Relaxed structures: Zr5TaC2N4

In Zr5TaC2N4, every Ta atom was replaced by V, Nb or Mo. Each began in the structure of Zr5TaC2N4, and the atoms and the lattice relaxed within its symmetry.

Zr5TaC2N4 (P-6m2), relaxed in OFR2 (VASP):
{"group": "P-6m2", "cell": {"a": 3.17, "c": 16.532}, "sites": [["C", "2g", 0, 0, 0.2521], ["N", "2g", 0, 0, 0.0818], ["N", "2g", 0, 0, 0.423], ["Ta", "1f", "2/3", "1/3", 0.5], ["Zr", "1c", "1/3", "2/3", 0], ["Zr", "2h", "1/3", "2/3", 0.3318], ["Zr", "2i", "2/3", "1/3", 0.1674]]}

Zr5TaC2N4 (P-6m2), relaxed in r2SCAN+SOC (our DFT code):
{"group": "P-6m2", "cell": {"a": 3.178, "c": 16.596}, "sites": [["C", "2g", 0, 0, 0.2522], ["N", "2g", 0, 0, 0.0817], ["N", "2g", 0, 0, 0.4232], ["Ta", "1f", "2/3", "1/3", 0.5], ["Zr", "1c", "1/3", "2/3", 0], ["Zr", "2h", "1/3", "2/3", 0.3316], ["Zr", "2i", "2/3", "1/3", 0.1678]]}

Zr5VC2N4 (P-6m2), relaxed in PBEsol (our DFT code):
{"group": "P-6m2", "cell": {"a": 3.134, "c": 16.276}, "sites": [["C", "2g", 0, 0, 0.2553], ["N", "2g", 0, 0, 0.0829], ["N", "2g", 0, 0, 0.4276], ["V", "1f", "2/3", "1/3", 0.5], ["Zr", "1c", "1/3", "2/3", 0], ["Zr", "2h", "1/3", "2/3", 0.3376], ["Zr", "2i", "2/3", "1/3", 0.1702]]}

Zr5VC2N4 (P-6m2), relaxed in r2SCAN+SOC (our DFT code):
{"group": "P-6m2", "cell": {"a": 3.158, "c": 16.421}, "sites": [["C", "2g", 0, 0, 0.2552], ["N", "2g", 0, 0, 0.0827], ["N", "2g", 0, 0, 0.427], ["V", "1f", "2/3", "1/3", 0.5], ["Zr", "1c", "1/3", "2/3", 0], ["Zr", "2h", "1/3", "2/3", 0.3371], ["Zr", "2i", "2/3", "1/3", 0.1704]]}

Zr5NbC2N4 (P-6m2), relaxed in PBEsol (our DFT code):
{"group": "P-6m2", "cell": {"a": 3.159, "c": 16.446}, "sites": [["C", "2g", 0, 0, 0.2519], ["N", "2g", 0, 0, 0.0819], ["N", "2g", 0, 0, 0.4226], ["Nb", "1f", "2/3", "1/3", 0.5], ["Zr", "1c", "1/3", "2/3", 0], ["Zr", "2h", "1/3", "2/3", 0.3323], ["Zr", "2i", "2/3", "1/3", 0.1676]]}

Zr5NbC2N4 (P-6m2), relaxed in r2SCAN+SOC (our DFT code):
{"group": "P-6m2", "cell": {"a": 3.182, "c": 16.593}, "sites": [["C", "2g", 0, 0, 0.252], ["N", "2g", 0, 0, 0.0817], ["N", "2g", 0, 0, 0.4223], ["Nb", "1f", "2/3", "1/3", 0.5], ["Zr", "1c", "1/3", "2/3", 0], ["Zr", "2h", "1/3", "2/3", 0.3318], ["Zr", "2i", "2/3", "1/3", 0.1679]]}

Zr5MoC2N4 (P-6m2), relaxed in PBEsol (our DFT code):
{"group": "P-6m2", "cell": {"a": 3.142, "c": 16.469}, "sites": [["C", "2g", 0, 0, 0.2526], ["Mo", "1f", "2/3", "1/3", 0.5], ["N", "2g", 0, 0, 0.082], ["N", "2g", 0, 0, 0.4269], ["Zr", "1c", "1/3", "2/3", 0], ["Zr", "2h", "1/3", "2/3", 0.3308], ["Zr", "2i", "2/3", "1/3", 0.1677]]}

Zr5MoC2N4 (P-6m2), relaxed in OFR2 (VASP):
{"group": "P-6m2", "cell": {"a": 3.158, "c": 16.542}, "sites": [["C", "2g", 0, 0, 0.2526], ["Mo", "1f", "2/3", "1/3", 0.5], ["N", "2g", 0, 0, 0.0819], ["N", "2g", 0, 0, 0.4266], ["Zr", "1c", "1/3", "2/3", 0], ["Zr", "2h", "1/3", "2/3", 0.3305], ["Zr", "2i", "2/3", "1/3", 0.1676]]}

Zr5MoC2N4 (P-6m2), relaxed in r2SCAN+SOC (our DFT code):
{"group": "P-6m2", "cell": {"a": 3.167, "c": 16.611}, "sites": [["C", "2g", 0, 0, 0.2526], ["Mo", "1f", "2/3", "1/3", 0.5], ["N", "2g", 0, 0, 0.0818], ["N", "2g", 0, 0, 0.4266], ["Zr", "1c", "1/3", "2/3", 0], ["Zr", "2h", "1/3", "2/3", 0.3301], ["Zr", "2i", "2/3", "1/3", 0.1679]]}
